Ti5NbAl2C4 (P-3m1)

The starting structure is that of Ti3AlC2 (P6_3/mmc), with 1/6 of the Ti replaced by Nb in one ordered arrangement.

Our DFT code relaxed the cell in r2SCAN, with our DFT code's soft PAW datasets, plane waves to 500 eV, Gaussian smearing of 0.1 eV. A copy was also relaxed with PBEsol (our DFT code), the machine-learned potential MACE-MPA-0 and the hybrid HSE06 (our DFT code).

Computing times, on virtual CPUs of a shared AMD EPYC server
Method | k-points | One run
r2SCAN (our DFT code) | 11×11×2 | 37 s on 1 CPU
r2SCAN (VASP) | 11×11×2 | not given
PBEsol (our DFT code) | 11×11×2 | 28 s on 1 CPU
r2SCAN+SOC (our DFT code) | 11×11×2 | 71 s on 1 CPU
HSE06 (our DFT code) | 10×10×2 | 40 s on 4 CPUs
MACE-MPA-0 | n/a | under 1 s on 1 CPU
One run is the wall time to compute the 12-atom cell from scratch, at fixed geometry with those k-points, plus any analysis of its bands, orbitals and charges, which differs between methods.

The formation energy's elemental references include diamond-cubic C. HSE06 tends to make a metal's bands too wide and its moments too large, so a GGA is often nearer to measurement. The density of states is a broadened average over interpolated bands, and can be 20% or more from the value at the Fermi level itself.

Formation energy (eV/atom): r2SCAN gives −0.891, PBEsol gives −0.820, MACE-MPA-0 gives −0.781, HSE06 gives −0.909
Bulk modulus (GPa): PBEsol gives 171, MACE-MPA-0 gives 142
Density of states within 0.4 eV of E_F (states/eV per atom): r2SCAN gives 0.32, PBEsol gives 0.33, HSE06 gives 0.26
Shear modulus (GPa): PBEsol gives 130, MACE-MPA-0 gives 101

At 0 K, PBEsol finds no imaginary vibration at the zone centre.

data_Ti5NbAl2C4
_symmetry_space_group_name_H-M 'P-3m1'
_symmetry_Int_Tables_number 164
_cell_length_a 3.088
_cell_length_b 3.088
_cell_length_c 18.678
_cell_angle_alpha 90
_cell_angle_beta 90
_cell_angle_gamma 120
loop_
_atom_site_label
_atom_site_fract_x
_atom_site_fract_y
_atom_site_fract_z
C1 0.6667 0.3333 0.4309
C2 0.6667 0.3333 0.0732
Al1 0 0 0.2518
Ti1 0.3333 0.6667 0.3738
Ti2 0.3333 0.6667 0.1304
Ti3 0 0 0.5
Nb1 0 0 0